Crystal record: CrMoO6 (Pmm2)

CrMoO6 was derived from WMoO6 (Pmm2; itself made from WO3 by substitution) by replacing W by Cr.

How was it computed?
Structure relaxed by PBEsol in the program VASP. Relaxed separately: the machine-learned potential SevenNet-l3i5.

Computing times, on virtual CPUs of a shared server
Method | k-points | One run
PBEsol (VASP) | 11×5×10 | 3.2 min on 2 CPUs
SevenNet-l3i5 | n/a | 1 s on 1 CPU
One run is the wall time to compute the 8-atom cell from scratch, at fixed geometry with those k-points, plus any analysis of its bands, orbitals and charges, which differs between methods.

A machine-learned potential finds that this structure, once disturbed, distorts and gains at least 83 meV per atom. The density of states is a broadened average over interpolated bands, and can be 20% or more from the value at the Fermi level itself. The properties listed below are for a state with no moment on Cr.

Where are the atoms?
{"space_group": "Pmm2 (No. 25)", "abc_angstrom": [3.59, 7.113, 4.308], "angles": [90, 90, 90], "sites": [["O", "1c", 0.5, 0, 0.9753], ["O", "1d", 0.5, 0.5, 0.9723], ["O", "1b", 0, 0.5, 0.5369], ["O", "1a", 0, 0, 0.4878], ["O", "2g", 0, 0.2605, 0.0167], ["Mo", "1a", 0, 0, 0.0939], ["Cr", "1b", 0, 0.5, 0.9005]]}

What does the calculation predict?
Property | Method and value
Formation energy (eV/atom) | PBEsol gives −1.727
Volume per atom (Å³) | PBEsol gives 13.75, SevenNet-l3i5 gives 15.82
Density of states at E_F (states/eV per atom) | PBEsol gives 0.17

It has no band gap in PBEsol, and the states at the Fermi level are mainly O p and Cr d.

What is known of its stability?
At 0 K, SevenNet-l3i5 finds it unstable, with imaginary vibration at the zone centre (down to 390i cm⁻¹).